Relaxed structures: PbSn3O8

Films of PbSn3O8 with (100) faces were cut to different thicknesses. Each has the bulk's composition, and bare surfaces. Indices refer to the conventional cell of the ordered crystal (Cmmm). On the tetragonal axes of the simpler crystal in which Sn and Pb aren't told apart, (100) is of the type {110}. The in-plane lattice was held at the bulk's, and all atoms relaxed.

PbSn3O8 (Cmmm), relaxed in PBEsol (VASP):
{"group": "Cmmm", "cell": {"a": 6.815, "b": 6.835, "c": 6.531}, "sites": [["O", "4i", 0, 0.185, 0], ["O", "4j", 0, 0.1942, 0.5], ["O", "8o", 0.1973, 0.5, 0.2601], ["Pb", "2b", 0, 0.5, 0], ["Sn", "2c", 0, 0.5, 0.5], ["Sn", "4k", 0, 0, 0.2538]]}

The (100) surface of PbSn3O8 (Cmmm), 3.4 Å film, relaxed in PBEsol (VASP):
12
Lattice="6.8354 0 0 0 6.5306 0 0 0 15.6892" pbc="T T F"
O 0 1.694 6.524
O 0 4.837 6.524
Pb 0 0 7.845
O 2.208 0 7.845
O 4.627 0 7.845
Sn 3.418 1.641 7.845
Sn 0 3.265 7.845
O 2.172 3.265 7.845
O 4.663 3.265 7.845
Sn 3.418 4.889 7.845
O 0 1.694 9.165
O 0 4.837 9.165

The (100) surface of PbSn3O8 (Cmmm), 6.8 Å film, relaxed in PBEsol (VASP):
24
Lattice="6.8354 0 0 0 6.5306 0 0 0 19.0971" pbc="T T F"
O 0 1.741 6.282
O 0 4.79 6.282
Pb 0 0 7.38
Sn 0 3.265 7.58
O 2.149 3.265 7.747
O 4.686 3.265 7.747
O 2.183 0 7.768
O 4.653 0 7.768
Sn 3.418 1.644 8.125
Sn 3.418 4.887 8.125
O 0 1.683 8.99
O 0 4.848 8.99
O 3.418 1.683 10.107
O 3.418 4.848 10.107
Sn 0 1.644 10.972
Sn 0 4.887 10.972
O 1.235 0 11.329
O 5.6 0 11.329
O 1.269 3.265 11.35
O 5.567 3.265 11.35
Sn 3.418 3.265 11.517
Pb 3.418 0 11.717
O 3.418 1.741 12.815
O 3.418 4.79 12.815

The (100) surface of PbSn3O8 (Cmmm), 10.2 Å film, relaxed in PBEsol (VASP):
36
Lattice="6.8354 0 0 0 6.5306 0 0 0 22.505" pbc="T T F"
O 0 1.719 6.488
O 0 4.812 6.488
Pb 0 0 7.648
O 2.154 3.265 7.647
O 4.682 3.265 7.647
O 2.198 0 7.662
O 4.637 0 7.662
Sn 0 3.265 7.767
Sn 3.418 1.649 7.908
Sn 3.418 4.882 7.908
O 0 1.691 9.192
O 0 4.839 9.192
O 3.418 1.701 9.908
O 3.418 4.829 9.908
O 1.294 0 11.253
Pb 3.418 0 11.253
O 5.541 0 11.253
Sn 0 1.66 11.253
O 1.358 3.265 11.253
Sn 3.418 3.265 11.253
O 5.478 3.265 11.253
Sn 0 4.871 11.253
O 3.418 1.701 12.597
O 3.418 4.829 12.597
O 0 1.691 13.313
O 0 4.839 13.313
Sn 3.418 1.649 14.597
Sn 3.418 4.882 14.597
Sn 0 3.265 14.738
O 2.198 0 14.843
O 4.637 0 14.843
Pb 0 0 14.857
O 2.154 3.265 14.858
O 4.682 3.265 14.858
O 0 1.719 16.017
O 0 4.812 16.017
